Magnetic moments of Li2V3WO8 (C2/c)

The starting structure is Materials Project mp-1309047.

VASP relaxed the atoms and the lattice in PBE+U, with PBE PAW potentials (Li_sv, O, V_pv, W_sv), a 520 eV cutoff, Gaussian smearing of 0.05 eV, U = 3.25 eV on V d, U = 6.2 eV on W d and 5×5×2 k-points along the computed cell's own vectors. r2SCAN was run once at that geometry, with no U, from the same starting spins. The spins are collinear and spin–orbit coupling is left out, so no moment has an orbital part. An atom's moment is the part within a sphere round it, so the atoms' moments needn't add up to the cell's. In a test, such moments on V to Ni lay typically 0.2 to 0.4 μB from measured ordered moments. In a test, a search of spin orders like the one below ended with antiparallel spins for three in four known antiferromagnets, and with parallel ones for seven in eight ferromagnets.

Computing times, on virtual CPUs of a shared Intel Xeon server
Method | k-points | Work | Runs | Total CPU time
PBE+U (VASP) | 5×5×2 | 1 cell of 28 atoms, relaxed | 11 | 37 h
r2SCAN (VASP) | 5×5×2 | 1 cell of 28 atoms, fixed geometry | 1 | 3.3 h
A total includes any relaxation, mostly from another method's geometry, and further runs for band edges, spin states, other properties or references, whose cells and meshes can differ.

The PBE+U formation energy is against the pure elements, each relaxed by the same method but with no U on V or W. It includes the fitted corrections of Wang et al. (2021) that the Materials Project uses: −0.687 eV for each O, −1.700 eV for each V and −4.438 eV for each W. In a test on known compounds, such values lay typically 0.05 eV per atom from measured enthalpies, and over 0.18 in one case of ten. It doesn't show whether the crystal is stable against other compounds.

The crystal is monoclinic (C2/c). Its 28-atom cell in extended XYZ format, in Å:
28
Lattice="5.3107 -3.0085 -0.0058 5.3107 3.0085 -0.0058 -3.5128 0 9.9368" pbc="T T T"
Li 6.277 1.499 3.104
Li 4.521 -1.499 8.072
Li 0.831 -1.499 6.821
Li 2.588 1.499 1.853
O 2.877 -1.506 3.784
O 1.121 1.506 8.752
O 4.231 1.506 6.141
O 5.988 -1.506 1.173
O 4.466 -1.522 6.042
O 6.223 1.522 1.073
O 5.276 -0.122 3.788
O -1.741 -0.172 8.776
O 0.015 0.172 3.807
O 3.52 0.122 8.756
O 7.093 -0.172 6.118
O 3.588 -0.122 1.169
O 1.832 0.122 6.138
O 8.85 0.172 1.149
O 2.642 1.522 3.883
O 0.886 -1.522 8.852
V 3.554 0 4.963
V 5.311 0 -0.006
V 4.432 -1.467 2.478
V 0 0 0
V -1.756 0 4.968
V 2.676 1.467 7.447
W 0.899 1.504 4.965
W 2.655 -1.504 -0.003

Spin moments in μB, in the same order of atoms:
PBE+U: 0.00 0.00 0.00 0.00 −0.01 −0.01 −0.01 −0.01 −0.02 −0.02 −0.01 0.01 0.01 −0.01 0.01 −0.01 −0.01 0.01 −0.02 −0.02 1.84 1.84 −1.86 1.86 1.86 −1.86 −0.83 −0.83
r2SCAN: 0.00 0.00 0.00 0.00 −0.02 −0.02 −0.02 −0.02 −0.01 −0.01 −0.01 0.01 0.01 −0.01 0.01 −0.01 −0.01 0.01 −0.01 −0.01 1.70 1.70 −1.86 1.76 1.76 −1.86 −0.54 −0.54

Property | Method and value
Net spin moment of the 28-atom cell | PBE+U gives 2.00 μB, r2SCAN gives 2.09 μB
Formation energy | PBE+U gives −2.427 eV/atom
Volume | PBE+U gives 11.34 Å³ per atom

In PBE+U the state given has antiparallel spins that don't cancel, and a gap at the computed k-points. Its spins started with sizes of 3 μB on V and 0.6 μB on W. The crystal was first relaxed from a start with parallel spins, and two other patterns of signs were then tried at that geometry. The lower lay 10 meV per atom of V or W below the first state, so it was relaxed in its turn and is the one given. The first had parallel spins, with a net moment of 14.00 μB for this cell. An order that wasn't tried may lie lower. The relaxation kept the symmetry of the atoms and their starting spins. Any distortions of under 0.02 Å were then averaged out.